Relaxed structures from a DFT study of interstitial N in ZnTe (F-43m)

They can include metastable forms and reference structures, such as a clean host or a free molecule. Learned potentials proposed many of the starting structures, and made any amorphous part.

A periodic cell (NTe64Zn64, charge -1), relaxed in r2SCAN+rVV10:
129
Lattice="-12.1628 0 12.1628 0 12.1628 12.1628 -12.1628 12.1628 0" pbc="T T T"
Zn -12.164 12.16 0.004
Zn -3.026 6.06 3.034
Zn -9.806 6.652 3.757
Te -7.029 7.24 4.176
Te -4.431 4.419 4.534
Te -10.667 10.678 4.528
Te -13.646 13.638 4.548
N -8.806 7.409 5.177
Zn -9.243 9.045 6.011
Zn -9.086 3.08 6.077
Zn -5.801 6.036 6.077
Zn -15.205 9.12 6.092
Zn -12.149 12.147 6.09
Zn -6.1 12.144 6.092
Zn -15.127 15.123 6.101
Zn -9.115 15.198 6.095
Zn -12.148 18.231 6.091
Te -7.575 4.672 7.517
Te -7.632 10.537 7.5
Te -13.698 10.647 7.615
Te -16.738 13.682 7.605
Te -10.623 13.656 7.609
Te -13.648 16.694 7.617
Te -10.782 7.605 7.672
Te -4.457 7.608 7.658
Zn -6.116 3.116 9.044
Zn -12.165 3.038 9.129
Zn -9.144 6.131 9.06
Zn -6.093 9.106 9.08
Zn -9.097 12.072 9.064
Zn -21.285 12.172 9.137
Zn -15.224 12.166 9.124
Zn -3.039 12.154 9.123
Zn -12.127 15.187 9.144
Zn -18.261 9.112 9.154
Zn -12.246 9.101 9.184
Zn -6.094 15.178 9.152
Zn -15.129 18.231 9.162
Zn -9.124 18.243 9.162
Te -10.623 4.569 10.613
Te -7.605 7.599 10.627
Te -10.652 10.62 10.634
Te -4.562 10.61 10.617
Te -7.608 13.6 10.606
Te -19.743 13.718 10.611
Te -13.68 13.668 10.644
Te -16.721 16.722 10.621
Te -13.733 7.571 10.683
Te -16.727 10.639 10.655
Te -10.609 16.685 10.674
Te -13.628 19.751 10.682
Zn -9.118 3.053 12.137
Zn -12.146 6.067 12.148
Zn -6.076 6.087 12.14
Zn -3.044 9.108 12.148
Zn -18.243 12.198 12.142
Zn -15.205 15.207 12.143
Zn -21.233 9.127 12.199
Zn -15.221 9.102 12.184
Zn -9.118 9.122 12.157
Zn -12.155 12.144 12.161
Zn -6.064 12.142 12.152
Zn -9.019 15.165 12.183
Zn -3.047 15.191 12.168
Zn -12.12 18.205 12.196
Zn -6.179 18.145 12.297
Te -13.662 4.544 13.669
Te -16.714 7.578 13.68
Te -10.637 7.596 13.679
Te -13.683 10.63 13.683
Te -7.603 10.64 13.686
Te -19.743 10.685 13.695
Te -22.796 13.694 13.662
Te -16.715 13.692 13.68
Te -10.644 13.661 13.668
Te -4.58 13.678 13.68
Te -19.757 16.726 13.671
Te -13.7 16.719 13.683
Te -16.728 19.757 13.682
Te -10.661 19.801 13.698
Te -13.73 22.828 13.666
Te -7.78 16.754 13.783
Zn -6.141 15.259 15.13
Zn -9.116 6.082 15.2
Zn -12.159 9.118 15.206
Zn -6.086 9.124 15.204
Zn -18.135 9.265 15.199
Zn -21.292 12.194 15.201
Zn -15.173 12.187 15.195
Zn -9.128 12.172 15.212
Zn -3.071 12.175 15.207
Zn -24.319 15.198 15.2
Zn -18.239 15.213 15.2
Zn -12.202 15.153 15.165
Zn -15.2 18.258 15.218
Zn -12.207 21.337 15.18
Te -13.665 7.585 16.726
Te -10.64 10.636 16.73
Te -19.753 13.689 16.727
Te -13.686 13.675 16.743
Te -7.598 13.689 16.72
Te -22.79 16.713 16.724
Te -16.728 16.729 16.732
Te -19.763 19.758 16.73
Te -13.676 19.763 16.742
Te -16.735 22.8 16.738
Te -16.646 10.704 16.761
Te -10.802 16.614 16.803
Zn -6.102 12.167 18.248
Zn -15.155 9.13 18.253
Zn -12.135 12.181 18.259
Zn -15.236 15.182 18.254
Zn -18.253 18.24 18.266
Zn -12.244 18.195 18.343
Zn -21.285 21.283 18.252
Te -13.643 10.648 19.785
Te -16.746 13.66 19.776
Te -10.615 13.705 19.774
Te -19.767 16.717 19.789
Te -13.775 16.684 19.834
Te -22.794 19.752 19.779
Te -16.736 19.764 19.783
Te -19.771 22.798 19.785
Zn -15.28 18.223 21.346
Zn -24.297 21.285 21.31
Te -13.682 13.671 22.809
Te -22.777 22.799 22.838
Te -16.784 16.701 22.864
Te -19.748 19.736 22.851

A periodic cell (NTe64Zn64, charge +1, atomic moments summing to 1.3 μB), relaxed in r2SCAN+rVV10:
129
Lattice="-12.1628 0 12.1628 0 12.1628 12.1628 -12.1628 12.1628 0" pbc="T T T"
Zn -6.137 6.08 0.058
Zn -9.437 6.288 3.257
Te -6.776 7.501 4.433
Te -4.448 4.477 4.545
Te -10.705 10.664 4.5
Te -13.663 13.654 4.536
N -8.729 7.603 4.6
Zn -9.338 8.962 5.921
Zn -6.14 12.133 6.082
Zn -12.166 12.162 6.1
Zn -15.116 15.139 6.116
Zn -5.775 5.802 6.344
Te -7.682 10.496 7.453
Te -7.628 4.543 7.608
Te -10.715 7.546 7.615
Te -13.69 10.638 7.599
Te -16.716 13.673 7.598
Te -10.621 13.663 7.598
Te -13.638 16.707 7.613
Te -4.477 7.622 7.662
Zn -9.142 6.095 9.133
Zn -18.24 9.126 9.116
Zn -12.169 9.135 9.119
Zn -6.143 9.125 9.09
Zn -9.089 12.102 9.065
Zn -15.197 12.166 9.122
Zn -3.065 12.158 9.116
Zn -18.236 15.19 9.117
Zn -12.123 15.187 9.139
Zn -6.099 15.194 9.13
Zn -9.118 18.243 9.122
Zn -15.14 18.211 9.162
Te -10.645 4.541 10.628
Te -13.661 7.579 10.614
Te -7.608 7.59 10.637
Te -16.718 10.644 10.636
Te -10.621 10.633 10.622
Te -4.609 10.637 10.611
Te -19.763 13.684 10.632
Te -13.668 13.68 10.64
Te -7.634 13.684 10.641
Te -16.719 16.711 10.632
Te -10.62 16.724 10.661
Te -13.674 19.778 10.656
Zn -6.085 6.067 12.149
Zn -3.095 9.121 12.136
Zn -15.11 9.165 12.09
Zn -18.235 12.181 12.139
Zn -12.111 12.189 12.141
Zn -6.104 12.175 12.148
Zn -9.123 3.037 12.154
Zn -12.145 6.074 12.15
Zn -9.121 9.12 12.164
Zn -0.035 12.166 12.156
Zn -15.199 15.198 12.154
Zn -3.068 15.206 12.16
Zn -9.081 15.265 12.229
Zn -12.178 18.216 12.155
Te -16.609 7.595 13.599
Te -10.725 19.835 13.645
Te -13.769 22.84 13.646
Te -13.672 4.546 13.661
Te -10.638 7.594 13.675
Te -7.603 10.639 13.678
Te -19.799 10.662 13.65
Te -13.636 10.664 13.661
Te -22.815 13.677 13.661
Te -16.723 13.684 13.675
Te -10.616 13.701 13.693
Te -4.613 13.714 13.682
Te -19.768 16.713 13.672
Te -13.698 16.72 13.684
Te -16.742 19.752 13.674
Te -7.701 16.884 13.849
Zn -17.926 9.417 14.89
Zn -12.155 3.039 15.193
Zn -15.138 6.085 15.199
Zn -9.114 6.083 15.195
Zn -12.139 9.134 15.188
Zn -6.089 9.12 15.197
Zn -21.302 12.192 15.208
Zn -15.141 12.21 15.165
Zn -9.115 12.159 15.205
Zn -3.102 12.19 15.2
Zn -18.241 15.21 15.193
Zn -12.181 15.193 15.183
Zn -6.136 15.253 15.195
Zn -15.22 18.248 15.202
Zn -12.262 21.335 15.163
Te -13.64 7.596 16.72
Te -10.633 10.643 16.726
Te -16.641 10.703 16.734
Te -19.765 13.683 16.714
Te -13.676 13.692 16.738
Te -7.592 13.678 16.725
Te -22.792 16.712 16.71
Te -16.735 16.723 16.72
Te -19.767 19.763 16.72
Te -13.704 19.767 16.718
Te -16.739 22.8 16.726
Te -10.738 16.686 16.799
Zn -15.147 9.117 18.227
Zn -12.149 12.164 18.241
Zn -21.282 15.204 18.244
Zn -15.253 15.179 18.241
Zn -9.129 15.171 18.227
Zn -18.258 18.246 18.241
Zn -21.278 21.286 18.241
Zn -15.215 21.285 18.243
Zn -18.246 24.315 18.25
Zn -24.29 18.23 18.25
Zn -12.28 18.211 18.292
Te -13.676 10.65 19.767
Te -16.769 13.65 19.759
Te -10.648 13.684 19.773
Te -19.765 16.721 19.763
Te -13.773 16.686 19.805
Te -22.793 19.766 19.77
Te -16.735 19.763 19.762
Te -19.77 22.805 19.772
Zn -12.159 9.123 21.278
Zn -9.127 12.166 21.284
Zn -12.19 15.199 21.282
Zn -15.262 18.244 21.315
Te -13.716 13.682 22.8
Te -16.78 16.728 22.841
Te -19.755 19.761 22.804
Te -22.821 22.819 22.803
Zn -21.293 21.277 24.279

A periodic cell (NTe64Zn64, charge -2, atomic moments summing to 0.7 μB), relaxed in r2SCAN+rVV10:
129
Lattice="-12.1628 0 12.1628 0 12.1628 12.1628 -12.1628 12.1628 0" pbc="T T T"
Zn -6.044 6.061 0.111
Zn -9.172 9.147 0.108
Zn -6.081 3.05 3.04
Te -4.541 4.564 4.559
Te -7.602 7.602 4.557
Te -10.654 10.64 4.56
Te -13.684 13.683 4.559
Zn -6.041 0.126 6.058
Zn -6.075 6.082 6.071
Zn -9.126 9.127 6.077
Zn -12.192 12.143 6.093
Zn -9.167 15.098 6.057
Zn -15.17 15.233 6.097
Te -7.6 4.562 7.6
Te -10.649 7.599 7.6
Te -4.556 7.601 7.6
Te -13.713 10.639 7.609
Te -7.599 10.641 7.6
Te -16.668 13.722 7.62
Te -10.695 13.651 7.619
Te -13.648 16.728 7.613
Zn -9.166 0.123 9.15
Zn -9.124 6.082 9.124
Zn -12.179 9.124 9.118
Zn -6.078 9.124 9.124
Zn -9.129 12.166 9.122
Zn -18.236 15.211 9.124
Zn -15.183 18.252 9.118
Zn -15.256 12.117 9.189
Zn -6.038 15.105 9.152
Zn -12.121 15.248 9.2
Te -16.84 10.548 10.54
Te -10.654 4.565 10.643
Te -13.717 7.614 10.634
Te -7.598 7.597 10.648
Te -10.657 10.641 10.642
Te -4.552 10.641 10.642
Te -13.687 13.676 10.638
Te -16.705 16.726 10.64
Te -10.547 16.808 10.562
Te -13.652 19.753 10.642
Te -19.747 13.711 10.674
Te -7.621 13.667 10.67
Zn -12.196 6.102 12.139
Zn -15.254 9.204 12.109
Zn -18.185 12.125 12.114
Zn -9.19 15.244 12.132
Zn -12.124 18.168 12.121
Zn -15.175 21.274 12.136
Zn -9.121 3.047 12.162
Zn -9.131 9.124 12.163
Zn -12.177 12.179 12.178
Zn -6.092 12.165 12.161
Zn -15.195 15.19 12.173
Zn -18.233 18.239 12.168
Te -16.666 19.748 13.649
Te -13.682 4.559 13.682
Te -16.672 7.622 13.713
Te -10.694 7.617 13.652
Te -13.679 10.633 13.684
Te -19.75 10.67 13.7
Te -7.618 10.668 13.665
Te -22.808 13.678 13.679
Te -16.729 13.676 13.68
Te -10.636 13.675 13.692
Te -4.562 13.683 13.683
Te -19.747 16.69 13.664
Te -13.684 16.718 13.685
Te -7.62 16.696 13.706
Te -10.699 19.746 13.715
Te -13.686 22.807 13.682
Zn -9.162 6.055 15.093
Zn -6.03 9.149 15.094
Zn -15.166 6.105 15.223
Zn -18.238 9.129 15.201
Zn -21.28 12.163 15.204
Zn -15.189 12.174 15.188
Zn -3.049 12.163 15.208
Zn -24.321 15.207 15.205
Zn -18.179 15.237 15.243
Zn -12.173 15.191 15.196
Zn -15.25 18.168 15.243
Zn -9.133 18.246 15.203
Zn -12.194 21.272 15.223
Zn -12.104 9.209 15.255
Zn -9.177 12.123 15.253
Te -19.756 19.759 16.44
Te -13.645 7.614 16.728
Te -16.704 10.636 16.725
Te -19.747 13.659 16.702
Te -13.678 13.674 16.728
Te -7.619 13.714 16.694
Te -22.781 16.71 16.71
Te -10.661 16.728 16.729
Te -13.716 19.753 16.72
Te -16.749 22.82 16.718
Te -10.519 10.548 16.832
Te -16.823 16.808 16.807
Zn -15.18 9.12 18.249
Zn -12.107 12.12 18.178
Zn -18.229 12.162 18.242
Zn -15.25 15.241 18.164
Zn -9.133 15.21 18.245
Zn -24.301 18.235 18.234
Zn -12.189 18.25 18.248
Zn -15.221 21.295 18.229
Zn -18.72 18.555 18.544
Zn -20.817 21 18.536
Te -13.649 10.64 19.759
Te -16.674 13.652 19.753
Te -10.699 13.724 19.753
Te -19.765 16.456 19.764
Te -13.719 16.723 19.752
Te -22.85 19.76 19.769
N -19.764 19.812 19.76
Te -16.679 19.767 19.756
Te -19.763 23.106 19.768
Zn -20.808 18.555 20.977
Zn -18.715 20.997 20.99
Zn -15.175 12.143 21.273
Zn -12.198 15.236 21.275
Zn -15.226 18.24 21.284
Zn -24.306 21.29 21.294
Te -13.683 13.682 22.811
Te -16.745 16.72 22.817
Te -22.78 22.813 22.811
Te -19.773 19.759 23.085
Zn -15.211 15.211 24.321
Zn -24.321 24.316 24.317

A periodic cell (NTe64Zn64, atomic moments summing to 0.7 μB), relaxed in r2SCAN+rVV10:
129
Lattice="-12.1628 0 12.1628 0 12.1628 12.1628 -12.1628 12.1628 0" pbc="T T T"
Zn -0.138 0.198 0.215
Zn -0.41 2.751 2.841
Zn -9.128 6.089 3.042
Zn -3.049 6.093 3.064
Zn -6.021 9.081 3.061
Te -10.63 10.69 4.513
Te -4.58 4.566 4.561
Te -7.604 7.61 4.558
Te -13.841 13.593 4.646
Zn -9.127 3.046 6.082
Zn -3.086 3.068 6.116
Zn -12.162 6.098 6.077
Zn -6.082 6.103 6.081
Zn -9.127 9.16 6.051
Zn -12.166 12.166 6.079
Zn -12.138 18.201 6.066
Zn -5.995 12.143 6.153
Te -7.596 4.567 7.591
Te -10.632 7.623 7.579
Te -4.557 7.608 7.608
Te -13.684 10.616 7.584
Te -7.599 10.648 7.601
Te -16.729 13.656 7.583
Te -10.654 13.68 7.594
Te -13.697 16.727 7.612
Zn -6.018 3.068 9.063
Zn -9.116 6.104 9.094
Zn -3.023 6.104 9.126
Zn -12.173 9.111 9.113
Zn -6.083 9.129 9.12
Zn -15.197 12.152 9.102
Zn -9.136 12.164 9.116
Zn -3.028 12.164 9.145
Zn -12.175 15.202 9.117
Zn -6.139 15.21 9.088
Zn -9.15 18.252 9.109
Te -19.642 13.624 10.517
Te -10.62 4.551 10.622
Te -13.677 7.571 10.629
Te -7.602 7.605 10.639
Te -16.701 10.611 10.619
Te -10.656 10.631 10.632
Te -4.57 10.646 10.644
Te -13.693 13.672 10.634
Te -7.621 13.678 10.638
Te -16.704 16.735 10.635
Te -10.656 16.723 10.641
Te -13.677 19.787 10.657
Zn -8.854 3.129 11.902
Zn -6.023 6.135 12.142
Zn -18.192 12.148 12.148
Zn -3.126 15.233 12.118
Zn -12.149 6.063 12.159
Zn -15.19 9.101 12.15
Zn -9.147 9.111 12.158
Zn -3.054 9.127 12.162
Zn -12.176 12.154 12.155
Zn -6.105 12.159 12.163
Zn -15.198 15.203 12.16
Zn -9.139 15.203 12.158
Zn -12.168 18.254 12.166
Zn -6.125 18.267 12.159
Zn -9.16 21.316 12.155
Te -13.771 4.591 13.628
Te -16.711 7.579 13.67
Te -10.651 7.574 13.684
Te -19.666 10.564 13.652
Te -13.686 10.625 13.679
Te -7.63 10.63 13.678
Te -16.712 13.678 13.683
Te -10.657 13.675 13.677
Te -4.586 13.677 13.682
Te -13.684 16.723 13.684
Te -7.622 16.723 13.683
Te -19.689 16.777 13.665
Te -16.715 19.784 13.704
Te -10.646 19.773 13.687
Te -13.756 22.787 13.724
N -23.937 13.612 13.762
Te -22.005 14.111 14.013
Zn -12.173 9.101 15.202
Zn -6.171 9.062 15.205
Zn -3.161 12.091 15.239
Zn -15.192 12.159 15.203
Zn -9.143 12.155 15.203
Zn -18.214 15.213 15.207
Zn -12.166 15.204 15.204
Zn -6.099 15.203 15.201
Zn -21.394 18.12 15.223
Zn -15.194 18.252 15.206
Zn -12.172 21.301 15.193
Zn -21.001 12.031 15.309
Te -23 16.586 16.628
Te -13.679 7.59 16.741
Te -16.693 10.632 16.74
Te -10.656 10.627 16.723
Te -13.68 13.68 16.727
Te -7.623 13.679 16.722
Te -16.709 16.735 16.735
Te -10.649 16.729 16.727
Te -19.85 19.689 16.712
Te -13.68 19.78 16.727
Te -19.649 13.694 16.828
Te -16.834 22.742 16.751
Zn -9.16 9.081 18.243
Zn -12.166 12.158 18.25
Zn -21.369 15.227 18.167
Zn -15.191 15.211 18.247
Zn -18.279 18.236 18.237
Zn -15.236 21.278 18.237
Zn -15.176 9.121 18.265
Zn -6.145 12.148 18.268
Te -19.829 16.714 19.728
Te -13.67 10.649 19.794
Te -16.691 13.708 19.805
Te -10.642 13.68 19.764
Te -13.673 16.737 19.765
Te -16.749 19.749 19.758
Te -22.855 19.784 19.802
Te -19.82 22.773 19.777
Zn -9.169 12.139 21.301
Zn -12.163 15.202 21.274
Zn -15.223 18.24 21.277
Zn -18.262 21.276 21.277
Zn -24.29 21.374 21.383
Te -13.721 13.731 22.798
Te -16.799 16.745 22.771
Te -19.806 19.782 22.8
Te -22.861 22.969 22.975

A periodic cell (NTe27Zn27, charge -1), relaxed in r2SCAN+rVV10:
55
Lattice="9.1221 0 -9.1221 0 9.1221 -9.1221 9.1221 9.1221 0" pbc="T T T"
Te 10.616 10.57 -16.776
Te 13.612 13.717 -16.789
Te 16.739 16.711 -16.764
Zn 6.169 9.106 -15.157
Zn 15.042 12.246 -15.174
Zn 9.211 12.124 -15.142
Zn 12.232 14.895 -14.964
Te 10.621 7.596 -13.668
Te 16.698 13.673 -13.702
Te 13.759 16.689 -13.705
Te 7.618 10.648 -13.631
Te 13.659 10.587 -13.644
Te 10.729 13.333 -13.431
Zn 12.161 6.102 -12.144
Zn 9.119 9.127 -12.116
Zn 15.161 9.128 -12.075
Zn 6.129 12.245 -12.088
Zn 15.196 15.184 -12.15
Zn 12.218 11.936 -11.902
Te 10.579 16.647 -10.866
Te 7.688 13.845 -10.799
Te 4.505 10.671 -10.717
Te 10.603 4.58 -10.638
Te 7.539 7.606 -10.639
Te 13.654 7.59 -10.564
Te 16.723 10.659 -10.63
Te 13.726 13.629 -10.583
Te 10.598 10.517 -10.442
Zn 5.983 9.149 -9.166
Zn 8.999 12.283 -9.212
Zn 6.147 15.124 -9.172
Zn 12.089 15.215 -9.242
Zn 12.121 3.021 -9.139
Zn 9.084 6.128 -9.134
Zn 6.167 3.08 -9.021
Zn 12.238 9.089 -8.926
Te 4.487 7.575 -7.669
Te 7.371 10.836 -7.71
Te 10.311 7.868 -7.597
Te 10.617 13.685 -7.648
Te 7.697 4.578 -7.514
Te 13.751 10.668 -7.513
Zn 3.007 3.083 -6.079
Zn 6.036 6.097 -6.125
Zn 3.022 9.11 -6.088
Zn 8.786 9.418 -6.125
Zn 9.12 15.209 -6.099
N 10.593 6.712 -5.999
Te 4.549 4.572 -4.558
Te 7.459 7.698 -4.621
Te 10.591 10.634 -4.613
Zn 9.815 6.707 -4.245
Zn 12.179 9.091 -3.111
Zn 9.121 12.169 -3.062
Zn 9.151 9.05 -0.12

A periodic cell (NTe27Zn27, charge +1, atomic moments summing to 1.3 μB), relaxed in r2SCAN+rVV10:
55
Lattice="9.1221 0 -9.1221 0 9.1221 -9.1221 9.1221 9.1221 0" pbc="T T T"
Te 10.64 10.627 -16.722
Te 13.694 13.687 -16.742
Te 16.709 16.753 -16.719
Zn 18.047 15.079 -15.252
Te 13.67 10.617 -13.685
Te 7.565 10.708 -13.729
Te 16.642 13.568 -13.666
Te 10.653 13.698 -13.691
Te 13.687 16.715 -13.693
Te 10.246 7.343 -13.29
Zn 12.184 12.204 -12.188
Zn 15.176 15.186 -12.182
Zn 12.215 5.956 -11.97
Zn 8.964 9.413 -12.003
Te 7.66 7.557 -10.7
Te 4.596 10.669 -10.697
Te 7.613 13.71 -10.659
Te 10.661 16.737 -10.662
Te 10.623 4.449 -10.57
Te 13.677 7.632 -10.631
Te 16.709 10.615 -10.632
Te 10.686 10.709 -10.604
Te 13.681 13.683 -10.633
Zn 6.211 9.204 -9.245
Zn 6.089 3.048 -9.127
Zn 9.145 6.063 -9.092
Zn 3.077 6.151 -9.126
Zn 0.023 9.121 -9.137
Zn 12.16 9.14 -9.089
Zn 3.096 12.114 -9.092
Zn 9.155 12.272 -9.091
Te 4.748 7.653 -7.788
Te 7.596 4.557 -7.601
Te 10.647 7.597 -7.604
Te 7.652 10.672 -7.635
Te 13.674 10.671 -7.593
Te 10.671 13.767 -7.567
Zn 3.246 9.206 -6.295
Zn 3.026 3.066 -6.067
Zn 9.153 3.082 -6.097
Zn 12.172 6.089 -6.092
Zn 6.095 6.15 -6.12
Zn 9.135 9.144 -6.098
Zn 15.173 9.139 -6.078
Zn 6.039 12.113 -6.137
N 2.462 7.586 -5.586
Te 4.526 4.645 -4.598
Te 7.619 7.616 -4.578
Te 10.652 10.639 -4.569
Zn 3.061 0.018 -3.055
Zn 6.052 3.147 -3.079
Zn 9.138 6.113 -3.054
Zn 6.096 9.121 -3.063
Zn 9.117 12.114 -3.038
Zn 6.094 6.105 -0.012

A periodic cell (NTe27Zn27, charge +1, atomic moments summing to 1.3 μB), relaxed in r2SCAN+rVV10:
55
Lattice="9.1221 0 -9.1221 0 9.1221 -9.1221 9.1221 9.1221 0" pbc="T T T"
Te 10.643 10.506 -16.802
Te 13.627 13.616 -16.662
Te 16.679 16.73 -16.66
Zn 9.096 6.083 -15.18
Te 11.011 13.389 -14.059
Te 10.627 7.579 -13.666
Te 13.738 10.525 -13.687
Te 16.716 13.658 -13.663
Te 7.621 10.686 -13.639
Te 13.707 16.755 -13.625
N 9.445 13.637 -12.892
Zn 9.132 9.123 -12.161
Zn 9.116 3.031 -12.141
Zn 6.107 6.072 -12.144
Zn 12.149 6.085 -12.137
Zn 12.338 12.028 -12.09
Te 10.597 10.706 -10.659
Te 10.616 16.661 -10.67
Te 10.63 4.544 -10.628
Te 7.604 7.605 -10.637
Te 13.623 7.609 -10.593
Te 4.558 10.619 -10.632
Te 16.702 10.629 -10.622
Te 13.686 13.691 -10.629
Te 7.413 13.699 -10.443
Zn 6.071 3.046 -9.098
Zn 9.122 6.081 -9.133
Zn 6.069 9.108 -9.106
Zn 12.123 9.208 -9.128
Zn 9.076 12.204 -9.083
Zn 12.123 15.187 -9.103
Zn 15.075 6.141 -8.985
Te 7.599 4.572 -7.597
Te 4.555 7.557 -7.608
Te 10.598 7.643 -7.616
Te 7.589 10.615 -7.592
Te 13.664 10.657 -7.577
Te 10.617 13.679 -7.572
Zn 9.045 2.883 -6.263
Zn 12.298 6.316 -6.209
Zn 3.022 3.062 -6.055
Zn 3.034 9.063 -6.077
Zn 6.089 0.079 -6.035
Zn 6.051 6.066 -6.048
Zn 9.098 9.145 -6.042
Zn 6.104 12.131 -6.046
Te 7.58 7.581 -4.555
Te 4.538 4.554 -4.528
Te 10.631 10.637 -4.546
Zn 3.007 0.018 -3.011
Zn 6.07 3.082 -2.991
Zn 6.095 9.067 -2.972
Zn 8.879 6.124 -2.855
Zn 3.013 3.008 -0.018
Zn 9.055 9.039 -0.04

A periodic cell (NTe27Zn27, atomic moments summing to 0.7 μB), relaxed in r2SCAN+rVV10:
55
Lattice="9.1221 0 -9.1221 0 9.1221 -9.1221 9.1221 9.1221 0" pbc="T T T"
Zn 15.21 15.184 -18.208
Te 10.643 10.588 -16.725
Te 13.753 13.553 -16.742
Te 16.733 16.698 -16.685
Zn 12.355 14.818 -14.964
Te 13.337 17.494 -14.054
Te 16.719 13.594 -13.755
Te 10.653 7.546 -13.674
Te 13.684 10.574 -13.678
N 13.644 15.54 -13.695
Te 7.709 10.699 -13.61
Te 10.595 13.542 -13.592
Zn 14.991 15.031 -12.416
Zn 9.073 3.069 -12.137
Zn 9.104 9.025 -12.127
Zn 12.119 12.012 -12.097
Zn 6.108 12.187 -12.129
Zn 9.125 15.179 -12.148
Te 7.444 7.469 -10.815
Te 13.633 13.6 -10.67
Te 10.674 16.693 -10.651
Te 10.625 4.543 -10.639
Te 13.697 7.551 -10.618
Te 10.639 10.475 -10.562
Te 16.728 10.595 -10.642
Te 4.608 10.683 -10.561
Te 7.639 13.664 -10.586
Zn 6.108 3.068 -9.176
Zn 9.08 6.129 -9.167
Zn 6.102 9.016 -9.171
Zn 12.126 3.041 -9.102
Zn 9.133 12.072 -9.11
Zn 12.181 15.155 -9.128
Zn 9.126 18.197 -9.123
Zn 12.171 8.992 -9
Te 13.706 10.686 -7.669
Te 7.607 4.542 -7.625
Te 4.564 7.545 -7.606
Te 7.657 10.474 -7.628
Te 10.639 13.639 -7.622
Te 10.719 7.37 -7.518
Zn 6.313 0.233 -6.153
Zn 9.142 3.04 -6.125
Zn 6.092 6.043 -6.078
Zn 9.216 8.99 -6.093
Zn 3.047 9.075 -6.08
Zn 6.139 12.008 -6.127
Zn 12.169 12.156 -6.086
Zn 9.147 15.158 -6.073
Te 4.571 4.521 -4.552
Te 7.612 7.548 -4.554
Te 10.553 10.695 -4.57
Zn 3.057 6.047 -3.022
Zn 6.087 9.075 -3.033
Zn 2.915 0.243 -2.851

A periodic cell (NTe27Zn27, atomic moments summing to 0.7 μB), relaxed in r2SCAN+rVV10:
55
Lattice="9.1221 0 -9.1221 0 9.1221 -9.1221 9.1221 9.1221 0" pbc="T T T"
Te 10.645 10.622 -16.72
Te 13.792 13.538 -16.748
Te 16.733 16.703 -16.726
Zn 6.11 9.122 -15.21
Zn 12.175 9.127 -15.19
Zn 9.153 12.178 -15.203
Zn 12.349 15.055 -15.214
Te 10.655 7.585 -13.678
Te 7.624 10.643 -13.69
Te 10.634 13.744 -13.723
Te 16.737 13.658 -13.683
Te 13.707 16.704 -13.706
Te 13.669 10.632 -13.643
Zn 6.099 6.075 -12.161
Zn 9.141 9.122 -12.171
Zn 6.087 12.142 -12.156
Zn 12.147 12.235 -12.204
Zn 12.157 18.214 -12.179
Zn 15.078 9.098 -12.032
Te 10.681 4.423 -10.727
Te 4.592 10.574 -10.66
Te 10.631 10.693 -10.678
Te 7.614 13.664 -10.655
Te 7.639 7.581 -10.648
Te 16.687 10.632 -10.619
Te 13.693 13.686 -10.638
Te 10.636 16.716 -10.641
Te 13.597 7.549 -10.543
Zn 9.133 5.925 -9.275
Zn 6.128 3.105 -9.086
Zn 3.053 6.097 -9.126
Zn 6.108 9.092 -9.1
Zn 18.239 9.126 -9.125
Zn 12.174 9.284 -9.127
Zn 3.07 12.096 -9.134
Zn 9.124 12.185 -9.112
Zn 6.11 15.169 -9.116
Te 10.968 7.29 -7.91
Te 7.642 4.609 -7.573
Te 4.567 7.593 -7.586
Te 7.632 10.617 -7.606
Te 13.723 10.687 -7.576
Te 10.655 13.687 -7.604
N 9.579 7.459 -6.451
Zn 3.044 3.065 -6.07
Zn 0.012 6.076 -6.075
Zn 6.106 6.119 -6.046
Zn 6.136 12.077 -6.04
Zn 8.994 9.186 -5.929
Te 4.582 4.545 -4.559
Te 10.663 10.63 -4.569
Te 7.455 7.622 -4.403
Zn 3.047 6.053 -3.053
Zn 9.099 6.117 -3.056
Zn 9.09 12.089 -3.068
